Relaxed structures: Pb2BiTaO6

In Pb2BiTaO6, every Bi atom was replaced by Sc or La. Each began in the structure of Pb2BiTaO6, and the atoms and the lattice relaxed within its symmetry.

Pb2BiTaO6 (P4/mmm), unstable to distortion according to a learned potential, relaxed in r2SCAN (VASP):
{"group": "P4/mmm", "cell": {"a": 4.241, "c": 8.514}, "sites": [["Bi", "1c", 0.5, 0.5, 0], ["O", "2e", 0, 0.5, 0.5], ["O", "2f", 0, 0.5, 0], ["O", "2h", 0.5, 0.5, 0.274], ["Pb", "2g", 0, 0, 0.2401], ["Ta", "1d", 0.5, 0.5, 0.5]]}

Pb2LaTaO6 (P4/mmm), unstable to distortion according to a learned potential, relaxed in r2SCAN (VASP):
{"group": "P4/mmm", "cell": {"a": 4.332, "c": 8.632}, "sites": [["La", "1c", 0.5, 0.5, 0], ["O", "2e", 0, 0.5, 0.5], ["O", "2f", 0, 0.5, 0], ["O", "2h", 0.5, 0.5, 0.2797], ["Pb", "2g", 0, 0, 0.2337], ["Ta", "1d", 0.5, 0.5, 0.5]]}
